Tetragonal Mg2VP2O9 from first principles

The starting structure is that of Zn2VP2O9 (I4cm), with Zn replaced by Mg.

Method
VASP relaxed the atoms and the lattice in PBE+U, with PBE PAW potentials (O, Mg, P, V_pv), a 520 eV cutoff, Gaussian smearing of 0.05 eV, U = 3.25 eV on V d and 4×4×4 k-points along the computed cell's own vectors. r2SCAN was run once at that geometry, with no U, from the same starting spins. The spins are collinear and spin–orbit coupling is left out, so no moment has an orbital part. An atom's moment is the part within a sphere round it, so the atoms' moments needn't add up to the cell's. In a test, such moments on V to Ni lay typically 0.2 to 0.4 μB from measured ordered moments. In a test, a search of spin orders like the one below ended with antiparallel spins for three in four known antiferromagnets, and with parallel ones for seven in eight ferromagnets.

Computing times, on virtual CPUs of a shared Intel Xeon server
Method | k-points | Work | Runs | Total CPU time
PBE+U (VASP) | 4×4×4 | 1 cell of 28 atoms, relaxed | 3 | 81 min
r2SCAN (VASP) | 4×4×4 | 1 cell of 28 atoms, fixed geometry | 1 | 67 min
A total includes any relaxation, mostly from another method's geometry, and further runs for band edges, spin states, other properties or references, whose cells and meshes can differ.

The PBE+U formation energy is against the pure elements, each relaxed by the same method but with no U on V. It includes the fitted corrections of Wang et al. (2021) that the Materials Project uses: −0.687 eV for each O and −1.700 eV for each V. In a test on known compounds, such values lay typically 0.05 eV per atom from measured enthalpies, and over 0.18 in one case of ten. It doesn't show whether the crystal is stable against other compounds.

Results
Property | Method and value
Net spin moment of the 28-atom cell | PBE+U gives 2.00 μB, r2SCAN gives 2.00 μB
Formation energy | PBE+U gives −2.893 eV/atom
Volume | PBE+U gives 13.34 Å³ per atom

In PBE+U the state given has parallel spins, and a gap at the computed k-points. Its spins started with sizes of 3 μB on V. The crystal was first relaxed from a start with parallel spins, and one other pattern of signs was then tried at that geometry. The first state is the one given. The other had antiparallel spins that cancel, and lay within 1 meV per atom of V of it, above or below. So small a difference leaves the true order open. The relaxation kept the symmetry of the atoms and their starting spins. Any distortions of under 0.02 Å were then averaged out.

Structure
The crystal is tetragonal (I4cm). Its 28-atom cell in POSCAR format:
Mg2VP2O9
1.0
-4.5106 4.5106 4.5912
4.5106 -4.5106 4.5912
4.5106 4.5106 -4.5912
O Mg P V
18 4 4 2
Direct
0.0697 0.0697 0
0.6666 0.1666 0.2957
0.7066 0.6692 0.6895
0.5171 0.4797 0.3105
0.4797 0.1692 0.9626
0.5697 0.5697 0
0.1692 0.2066 0.6895
0.6887 0.8794 0.5
0.1666 0.8709 0.5
0.9797 0.0171 0.3105
0.8794 0.3794 0.1907
0.0171 0.7066 0.0374
0.2066 0.5171 0.0374
0.8709 0.3709 0.7043
0.6692 0.9797 0.9626
0.3709 0.6666 0.5
0.3794 0.1887 0.5
0.1887 0.6887 0.8093
0.8554 0.1169 0.5
0.1169 0.6169 0.2615
0.3554 0.8554 0.7385
0.6169 0.3554 0.5
0.0733 0.5733 0.887
0.5733 0.6863 0.5
0.1863 0.0733 0.5
0.6863 0.1863 0.113
0.3929 0.3929 0
0.8929 0.8929 0

Spin moments in μB, in the same order of atoms:
PBE+U: −0.14 0.00 0.00 0.00 0.00 −0.14 0.00 0.00 0.00 0.00 0.00 0.00 0.00 0.00 0.00 0.00 0.00 0.00 0.00 0.00 0.00 0.00 0.00 0.00 0.00 0.00 1.10 1.10
r2SCAN: −0.16 0.00 0.00 0.00 0.00 −0.16 0.00 0.00 0.00 0.00 0.00 0.00 0.00 0.00 0.00 0.00 0.00 0.00 0.00 0.00 0.00 0.00 0.00 0.00 0.00 0.00 1.09 1.09